Computed properties of CoNi3Te4O4 (I4mm)

CoNi3Te4O4 was derived from NiTeO (P4/nmm) by replacing 25% of the Ni by Co in an ordered pattern.

The geometry is from PBEsol (420 eV cutoff) under symmetry constraints. Values from r2SCAN follow a separate relaxation.

Computing times, on virtual CPUs of a shared AMD EPYC server
Method | k-points | One run
PBEsol | 6×6×6 | 2.1 min on 1 CPU
r2SCAN | 6×6×6 | 2.7 min on 1 CPU
PBEsol+DMFT (w2dynamics) | 8×8×8 | not given
One run is the wall time to compute the 12-atom cell from scratch, at fixed geometry with those k-points, plus any analysis of its bands, orbitals and charges, which differs between methods. DMFT's k-points and times are for primitive cells, which can have fewer atoms, and one run covers its bands and all the iterations of its loop.

The density of states is a broadened average over interpolated bands, and can be 20% or more from the value at the Fermi level itself. Bulk CoNi3Te4O4 was computed with parallel spins. At its relaxed geometry under PBEsol, one antiparallel start ends within 15 meV per magnetic atom, so the true order is left open.

Property | Method and value
Formation energy (eV/atom) | PBEsol gives −0.358
Spin moment per atom (μB) | PBEsol gives 0.10, r2SCAN gives 0.24
Volume per atom (Å³) | PBEsol gives 17.46
Density of states within 0.4 eV of E_F (states/eV per atom) | PBEsol gives 0.72, r2SCAN gives 0.50

It has no band gap in PBEsol, and the states at the Fermi level are mainly Ni d and Te p. The hybrid HSE12s in a DFT program has no result, as it relaxes the crystal to another structure. The hybrid HSE06 in a DFT program has no result, as it relaxes the crystal to another structure. Dynamical mean-field theory (PBEsol+DMFT in w2dynamics; U = 8.1 eV and J = 0.88 eV on Co d; U = 8.9 eV and J = 0.93 eV on Ni d; a static U of 8 eV on O p and 2 eV on Te p) describes the paramagnet at 600 K. Such results depend on U and J, and some true Mott insulators stay metals. The paramagnet is a metal whose carriers scatter off the localised d electrons of Ni, so no mass enhancement is given. It has unscreened d moments of up to 1.7 μB.

At 0 K, r2SCAN finds it unstable, with imaginary vibration at the zone centre (down to 102i cm⁻¹).

The crystal is tetragonal (I4mm). Its primitive cell in extended XYZ format, in Å:
12
Lattice="-3.7016 3.7016 0 -3.7016 -3.7016 0 3.7016 0 7.6475" pbc="T T T"
O -7.379 0 0.005
O -3.726 0 0.005
O -5.552 1.827 0.005
O -5.552 -1.827 0.005
Co -5.552 0 0.423
Ni -1.851 0 0.559
Ni 0 1.851 7.189
Ni 0 -1.851 7.189
Te -5.552 0 2.836
Te -1.851 0 3.034
Te 0 1.851 4.671
Te 0 -1.851 4.671